Relaxed structures: Y2Sc2AlN5

In Y2Sc2AlN5, one N atom in 15 (next to 6 Y) was replaced by O or S. All runs used one cell of 30 atoms, in which the atoms and the lattice relaxed.

O substituting for N (next to 6 Y) in Y2Sc2AlN5 (R3m), 1 in 15, relaxed in PBEsol (Quantum ESPRESSO):
30
Lattice="-0.0007 5.58 0.0005 4.8314 2.7894 0.001 -1.6126 -0.931 -13.0873" pbc="T T T"
Sc -0.001 1.859 -12.916
Sc 3.219 1.859 -12.915
Sc 1.608 4.649 -12.921
N -0.003 -0.002 -11.64
N 1.607 2.788 -11.639
N 3.219 5.579 -11.638
Sc -0.001 3.72 -10.376
Sc 3.219 3.72 -10.375
Sc 1.609 6.508 -10.375
N -0.002 1.859 -9.08
N 3.219 1.859 -9.079
N 1.607 4.648 -9.079
Al -0.002 -0.001 -7.996
Al 1.609 2.789 -7.995
Al 3.22 5.579 -7.99
N 1.609 0.931 -6.856
N 0 3.72 -6.855
N 3.221 3.718 -6.856
Y 0.013 1.85 -5.457
Y 3.219 1.877 -5.457
Y 1.593 4.64 -5.457
N 1.609 2.791 -4.008
N 0 5.578 -4.008
O 3.22 5.579 -4.009
Y 1.598 0.937 -2.525
Y 0.011 3.726 -2.525
Y 3.221 3.706 -2.524
N 0.003 1.858 -1.122
N 3.22 1.863 -1.122
N 1.606 4.647 -1.122

S substituting for N (next to 6 Y) in Y2Sc2AlN5 (R3m), 1 in 15, relaxed in PBEsol (Quantum ESPRESSO):
30
Lattice="0.0003 5.6413 0.0003 4.886 2.8209 0.0006 -1.6299 -0.941 -13.2469" pbc="T T T"
Sc 1.624 4.699 -13.063
Sc 0.002 1.879 -13.022
Sc 3.257 1.883 -13.021
N -0.008 0.004 -11.764
N 1.628 2.812 -11.763
N 3.262 5.644 -11.754
Sc -0.006 3.757 -10.505
Sc 3.254 3.769 -10.505
Sc 1.634 6.575 -10.505
N 0.02 1.867 -9.214
N 3.255 1.905 -9.214
N 1.606 4.688 -9.222
Al -0.003 0.001 -8.168
Al 1.628 2.818 -8.167
Al 3.26 5.643 -8.063
N -0.039 3.738 -6.999
N 3.257 3.809 -6.996
N 1.67 6.557 -6.996
Y 0.106 1.819 -5.606
Y 3.257 2.003 -5.606
Y 1.522 4.639 -5.606
N -0.001 0.002 -4.062
N 1.63 2.819 -4.062
S 3.258 5.642 -4.046
Y 1.532 0.995 -2.475
Y 3.257 3.65 -2.474
Y 0.097 3.817 -2.473
N -0.024 1.893 -1.071
N 1.652 4.714 -1.068
N 3.257 7.495 -1.071
